Relaxed structures: Si5CGe4

Films of Si5CGe4 with (11-20) faces were cut to different thicknesses. Each has the bulk's composition, and bare surfaces. Indices refer to the conventional cell of the ordered crystal (R3m). The in-plane lattice was held at the bulk's, and all atoms relaxed.

Si5CGe4 (R3m), relaxed in PBEsol:
{"group": "R3m", "cell": {"a": 3.764, "c": 46.56}, "sites": [["C", "3a", 0, 0, 0.7495], ["Ge", "3a", 0, 0, 0.1452], ["Ge", "3a", 0, 0, 0.5484], ["Ge", "3a", 0, 0, 0.7063], ["Ge", "3a", 0, 0, 0.9516], ["Si", "3a", 0, 0, 0.094], ["Si", "3a", 0, 0, 0.3038], ["Si", "3a", 0, 0, 0.3539], ["Si", "3a", 0, 0, 0.4971], ["Si", "3a", 0, 0, 0.9004]]}

The (11-20) surface of Si5CGe4 (R3m), 3.8 Å film, relaxed in PBEsol:
20
Lattice="15.6714 0.0001 0 -0.9042 6.4571 0 0 0 14.8822" pbc="T T F"
Ge 9.974 0.389 6.068
Ge 12.68 3.378 6.122
Ge 6.268 3.954 6.173
Si -0.137 5.99 6.209
Si 7.09 5.994 7.152
Si 10.765 2.374 7.253
Si 4.198 3.457 7.315
Si 13.546 5.315 7.293
C 3.598 1.712 7.389
Ge 1.258 4.565 7.424
Ge 1.71 1.337 7.459
C 3.146 4.94 7.493
Si 4.65 0.229 7.567
Si 13.998 2.086 7.589
Si 10.313 5.603 7.629
Si 7.542 2.766 7.73
Ge 6.72 0.725 8.709
Si 0.315 2.762 8.673
Ge 13.132 0.149 8.76
Ge 9.522 3.618 8.814

The (11-20) surface of Si5CGe4 (R3m), 5.6 Å film, relaxed in PBEsol:
30
Lattice="15.6714 0.0001 0 -0.9042 6.4571 0 0 0 16.7645" pbc="T T F"
Ge 6.217 3.974 5.982
Ge 10.126 0.015 6.068
Ge 12.796 2.952 6.112
Si 0.343 5.358 6.136
Ge 1.637 1.166 6.957
Si 7.016 6.041 7.043
Si 10.655 2.196 7.115
Si 4.114 3.668 7.13
Si 13.81 4.987 7.074
C 3.447 1.861 7.596
Ge 13.399 0.124 8.382
Si 4.559 0.472 8.382
Ge 6.796 1.2 8.382
Si 0.368 2.612 8.382
Si 13.734 2.634 8.382
Si 6.807 3.67 8.382
Ge 9.353 3.875 8.382
Ge 1.264 4.902 8.382
C 3.308 4.945 8.382
Si 10.072 6.369 8.382
C 3.447 1.861 9.169
Si 10.655 2.196 9.649
Si 4.114 3.668 9.634
Si 13.81 4.987 9.69
Si 7.016 6.041 9.722
Ge 1.637 1.166 9.808
Si 0.343 5.358 10.629
Ge 10.126 0.015 10.697
Ge 12.796 2.952 10.653
Ge 6.217 3.974 10.782

The (11-20) surface of Si5CGe4 (R3m), 7.5 Å film, relaxed in PBEsol:
40
Lattice="15.6714 0.0001 0 -0.9042 6.4571 0 0 0 18.6467" pbc="T T F"
Ge 10.048 0.14 5.932
Ge 13.031 2.83 5.961
Ge 6.105 3.936 6.041
Si 0.311 5.437 6.106
Si 10.782 2.264 6.812
Si 13.742 4.963 6.845
Si 6.933 6.047 6.836
Ge 1.732 1.198 6.972
C 3.496 1.833 7.365
Si 4.065 3.621 7.368
Si 13.808 2.277 8.248
Si 7.223 3.358 8.163
Si 10.051 6.057 8.166
Ge 1.18 4.765 8.298
Ge 12.458 6.35 8.324
Ge 6.763 0.986 8.421
Si 0.456 2.508 8.437
Ge 9.628 3.664 8.365
C 3.19 4.941 8.414
Si 4.383 0.627 8.497
Si 3.931 3.856 10.149
C 3.642 1.712 10.232
Ge 6.311 4.215 10.225
Si 0.004 5.736 10.21
Ge 10.08 0.436 10.282
Ge 1.632 1.537 10.348
Ge 12.91 3.122 10.323
Si 13.356 5.505 10.399
Si 7.675 0.129 10.484
Si 10.503 2.828 10.481
Si 4.517 0.393 11.279
C 3.044 5.062 11.282
Ge 1.279 4.427 11.674
Si 14.194 1.734 11.802
Si 7.386 2.818 11.811
Si 10.33 5.492 11.834
Si 0.763 2.208 12.54
Ge 6.557 0.707 12.605
Ge 9.596 3.368 12.715
Ge 12.579 6.058 12.685
